Zn2SnSiP4 (I-4)

The starting structure is a calculated one from the Open Quantum Materials Database.

Our DFT code relaxed the cell in r2SCAN, with our DFT code's soft PAW datasets, plane waves to 500 eV, Gaussian smearing of 0.1 eV. A copy was also relaxed with the hybrid HSE06 (our DFT code), PBEsol (our DFT code) and Hartree-Fock+SOC (our DFT code).

Computing times, on virtual CPUs of a shared AMD EPYC server
Method | k-points | One run
r2SCAN (our DFT code) | 10×10×10 | 2.8 min on 1 CPU
PBEsol (our DFT code) | 10×10×10 | 1.8 min on 1 CPU
SCAN+rVV10 (VASP) | 10×10×10 | not given
r2SCAN+rVV10 (our DFT code) | 10×10×10 | 95 s on 1 CPU
HSE06 (our DFT code) | 10×10×10 | 78 s on 16 CPUs
Hartree-Fock+SOC (our DFT code) | 3×3×3 | 2.7 min on 6 CPUs
One run is the wall time to compute the 8-atom cell from scratch, at fixed geometry with those k-points, plus any analysis of its bands, orbitals and charges, which differs between methods. Semilocal runs correct the energies, forces and stresses of Hartree-Fock+SOC (our DFT code) for a coarse k-mesh, and a single run's time leaves them out.

The Hartree-Fock+SOC k-mesh misses a band edge, which was reached by a step of 0.08 eV along the r2SCAN bands. The formation energy's elemental references include orthorhombic P. Hartree-Fock is exact exchange with no correlation, and so no screening. Hartree-Fock typically makes a semiconductor's gap 5.9 eV too wide.

The crystal is tetragonal (I-4). Its primitive cell in extended XYZ format, in Å:
8
Lattice="-2.7555 2.7555 5.4517 2.7555 -2.7555 5.4517 2.7555 2.7555 -5.4517" pbc="T T T"
Si 0 2.756 2.726
P -1.388 1.497 3.998
P 1.497 1.388 6.905
P 4.144 1.259 -1.453
P 1.259 1.368 1.453
Zn 0 0 0
Zn 2.756 0 2.726
Sn 0 0 5.452

Zn has 4 P at 2.36 to 2.39 Å; Si has 4 P at 2.27 Å; Sn has 4 P at 2.51 Å.

Property | r2SCAN | HSE06 | PBEsol | Hartree-Fock+SOC
Band gap (eV) | 1.46 | 2.03 | 1.08 | 7.49
Formation energy (eV/atom) | −0.330 | −0.318 | −0.247 | n/a
Volume per atom (Å³) | 20.70 | 20.88 | 20.43 | 22.31
Bulk modulus (GPa) | 82 | n/a | 82 | n/a
Harmonic-mean electron mass (m_e) | 0.405 | 0.448 | 0.388 | n/a
Harmonic-mean hole mass (m_e) | 0.26 | 0.26 | 0.22 | n/a
Shear modulus (GPa) | 50 | n/a | 46 | n/a
Debye temperature from elasticity (K) | 425 | n/a | 408 | n/a

In r2SCAN the gap is indirect; the valence edge is mainly P p; the conduction edge is mainly P p and Sn s.

At 0 K, PBEsol finds no imaginary vibration at the zone centre.